Relaxed structures: TiNbGe2Si2

In TiNbGe2Si2, every Nb atom was replaced by V, Zr or W. Each began in the structure of TiNbGe2Si2, and the atoms and the lattice relaxed within its symmetry.

TiNbGe2Si2 (F222), relaxed in BEEF-vdW (VASP):
{"group": "F222", "cell": {"a": 4.937, "b": 8.521, "c": 8.742}, "sites": [["Ge", "8i", 0.25, 0.087, 0.25], ["Nb", "4d", 0.25, 0.25, 0.75], ["Si", "8f", 0, 0.1561, 0], ["Ti", "4b", 0, 0, 0.5]]}

TiNbGe2Si2 (F222), relaxed in AM05 (Quantum ESPRESSO):
{"group": "F222", "cell": {"a": 4.875, "b": 8.396, "c": 8.662}, "sites": [["Ge", "8i", 0.25, 0.0865, 0.25], ["Nb", "4d", 0.25, 0.25, 0.75], ["Si", "8f", 0, 0.1573, 0], ["Ti", "4b", 0, 0, 0.5]]}

TiNbGe2Si2 (F222), relaxed in r2SCAN+SOC (our DFT code):
{"group": "F222", "cell": {"a": 4.911, "b": 8.516, "c": 8.688}, "sites": [["Ge", "8i", 0.25, 0.0879, 0.25], ["Nb", "4d", 0.25, 0.25, 0.75], ["Si", "8f", 0, 0.1543, 0], ["Ti", "4b", 0, 0, 0.5]]}

TiNbGe2Si2 (F222), relaxed in HSE06 (our DFT code):
{"group": "F222", "cell": {"a": 4.89, "b": 8.489, "c": 8.659}, "sites": [["Ge", "8i", 0.25, 0.0873, 0.25], ["Nb", "4d", 0.25, 0.25, 0.75], ["Si", "8f", 0, 0.1549, 0], ["Ti", "4b", 0, 0, 0.5]]}

TiVGe2Si2 (F222), relaxed in r2SCAN+SOC (our DFT code):
{"group": "F222", "cell": {"a": 4.789, "b": 8.302, "c": 8.536}, "sites": [["Ge", "8i", 0.25, 0.0861, 0.25], ["Si", "8f", 0, 0.1616, 0], ["Ti", "4b", 0, 0, 0.5], ["V", "4d", 0.25, 0.25, 0.75]]}

TiVGe2Si2 (F222), relaxed in HSE06 (our DFT code):
{"group": "F222", "cell": {"a": 4.767, "b": 8.284, "c": 8.497}, "sites": [["Ge", "8i", 0.25, 0.0861, 0.25], ["Si", "8f", 0, 0.1615, 0], ["Ti", "4b", 0, 0, 0.5], ["V", "4d", 0.25, 0.25, 0.75]]}

TiZrGe2Si2 (F222), relaxed in r2SCAN+SOC (our DFT code):
{"group": "F222", "cell": {"a": 5.057, "b": 8.66, "c": 8.871}, "sites": [["Ge", "8i", 0.25, 0.0881, 0.25], ["Si", "8f", 0, 0.1573, 0], ["Ti", "4b", 0, 0, 0.5], ["Zr", "4d", 0.25, 0.25, 0.75]]}

TiZrGe2Si2 (F222), relaxed in HSE06 (our DFT code):
{"group": "F222", "cell": {"a": 5.047, "b": 8.62, "c": 8.831}, "sites": [["Ge", "8i", 0.25, 0.087, 0.25], ["Si", "8f", 0, 0.1595, 0], ["Ti", "4b", 0, 0, 0.5], ["Zr", "4d", 0.25, 0.25, 0.75]]}

TiWGe2Si2 (F222), relaxed in r2SCAN (our DFT code):
{"group": "F222", "cell": {"a": 4.787, "b": 8.557, "c": 8.559}, "sites": [["Ge", "8h", 0.25, 0.25, 0.5912], ["Si", "8g", 0, 0, 0.1501], ["Ti", "4b", 0, 0, 0.5], ["W", "4c", 0.25, 0.25, 0.25]]}

TiWGe2Si2 (F222), relaxed in PBEsol (our DFT code):
{"group": "F222", "cell": {"a": 4.773, "b": 8.404, "c": 8.597}, "sites": [["Ge", "8i", 0.25, 0.0884, 0.25], ["Si", "8f", 0, 0.1533, 0], ["Ti", "4b", 0, 0, 0.5], ["W", "4d", 0.25, 0.25, 0.75]]}

TiWGe2Si2 (F222), relaxed in BEEF-vdW (VASP):
{"group": "F222", "cell": {"a": 4.826, "b": 8.524, "c": 8.64}, "sites": [["Ge", "8i", 0.25, 0.0892, 0.25], ["Si", "8f", 0, 0.152, 0], ["Ti", "4b", 0, 0, 0.5], ["W", "4d", 0.25, 0.25, 0.75]]}

TiWGe2Si2 (F222), relaxed in AM05 (Quantum ESPRESSO):
{"group": "F222", "cell": {"a": 4.763, "b": 8.352, "c": 8.6}, "sites": [["Ge", "8i", 0.25, 0.0879, 0.25], ["Si", "8f", 0, 0.1541, 0], ["Ti", "4b", 0, 0, 0.5], ["W", "4d", 0.25, 0.25, 0.75]]}

TiWGe2Si2 (F222), relaxed in r2SCAN+SOC (our DFT code):
{"group": "F222", "cell": {"a": 4.786, "b": 8.557, "c": 8.56}, "sites": [["Ge", "8h", 0.25, 0.25, 0.5913], ["Si", "8g", 0, 0, 0.1502], ["Ti", "4b", 0, 0, 0.5], ["W", "4c", 0.25, 0.25, 0.25]]}

TiWGe2Si2 (F222), relaxed in HSE06 (our DFT code):
{"group": "F222", "cell": {"a": 4.769, "b": 8.506, "c": 8.604}, "sites": [["Ge", "8h", 0.25, 0.25, 0.5922], ["Si", "8g", 0, 0, 0.1495], ["Ti", "4b", 0, 0, 0.5], ["W", "4c", 0.25, 0.25, 0.25]]}

TiVGe2Si2 (F222), held on the lattice of TiNbGe2Si2, relaxed in r2SCAN (our DFT code):
{"group": "F222", "cell": {"a": 4.911, "b": 8.517, "c": 8.688}, "sites": [["Ge", "8i", 0.25, 0.0866, 0.25], ["Si", "8f", 0, 0.1608, 0], ["Ti", "4b", 0, 0, 0.5], ["V", "4d", 0.25, 0.25, 0.75]]}

TiVGe2Si2 (F222), held on the lattice of TiNbGe2Si2, relaxed in PBEsol (our DFT code):
{"group": "F222", "cell": {"a": 4.886, "b": 8.429, "c": 8.67}, "sites": [["Ge", "8i", 0.25, 0.0849, 0.25], ["Si", "8f", 0, 0.1631, 0], ["Ti", "4b", 0, 0, 0.5], ["V", "4d", 0.25, 0.25, 0.75]]}

TiVGe2Si2 (F222), held on the lattice of TiNbGe2Si2, relaxed in r2SCAN+SOC (our DFT code):
{"group": "F222", "cell": {"a": 4.911, "b": 8.516, "c": 8.688}, "sites": [["Ge", "8i", 0.25, 0.0866, 0.25], ["Si", "8f", 0, 0.1608, 0], ["Ti", "4b", 0, 0, 0.5], ["V", "4d", 0.25, 0.25, 0.75]]}

TiVGe2Si2 (F222), held on the lattice of TiNbGe2Si2, relaxed in HSE06 (our DFT code):
{"group": "F222", "cell": {"a": 4.891, "b": 8.488, "c": 8.658}, "sites": [["Ge", "8i", 0.25, 0.0865, 0.25], ["Si", "8f", 0, 0.1607, 0], ["Ti", "4b", 0, 0, 0.5], ["V", "4d", 0.25, 0.25, 0.75]]}
